Trigonal Ga4BAs5 from first principles

Ga4BAs5 was built from Ga4AlAs5 (R3m; itself made from InGa4Sb5 by substitution) by replacing Al by B.

How was it computed?
VASP relaxed the cell in PBE, with PBE PAW potentials (B, Ga_d, As), a 520 eV cutoff, Gaussian smearing of 0.02 eV. That geometry also served for LAK (VASP). A copy was also relaxed with the machine-learned potential PET-OMAD-S.

Computing times, on virtual CPUs of a shared server
Method | k-points | One run
PBE (VASP) | 8×8×8 | 4.3 min on 2 CPUs
LAK (VASP) | 8×8×8 | 31 min on 4 CPUs
PET-OMAD-S | n/a | under 1 s on 1 CPU
One run is the wall time to compute the 10-atom cell from scratch, at fixed geometry with those k-points, plus any analysis of its bands, orbitals and charges, which differs between methods.

Where are the atoms?
{"space_group": "R3m (No. 160, hexagonal axes)", "abc_angstrom": [3.944, 3.944, 48.512], "angles": [90, 90, 120], "sites": [["B", "3a", 0, 0, 0.3985], ["Ga", "3a", 0, 0, 0.0039], ["Ga", "3a", 0, 0, 0.6013], ["Ga", "3a", 0, 0, 0.1987], ["Ga", "3a", 0, 0, 0.7961], ["As", "3a", 0, 0, 0.953], ["As", "3a", 0, 0, 0.5503], ["As", "3a", 0, 0, 0.1477], ["As", "3a", 0, 0, 0.7449], ["As", "3a", 0, 0, 0.3556]]}

Ga has 4 As at 2.44 to 2.48 Å; B has 4 As at 2.08 to 2.36 Å.

What does the calculation predict?
Method | Band gap (eV) | Formation energy (eV/atom) | Volume per atom (Å³) | Bulk modulus (GPa)
PBE | 0.00 | −0.154 | 21.78 | n/a
PET-OMAD-S | n/a | −0.134 | 20.81 | 73
LAK | 0.24 | n/a | n/a | n/a

It has no band gap in PBE.

What is known of its stability?
At 0 K, PET-OMAD-S finds no imaginary vibration in a supercell of 40 atoms.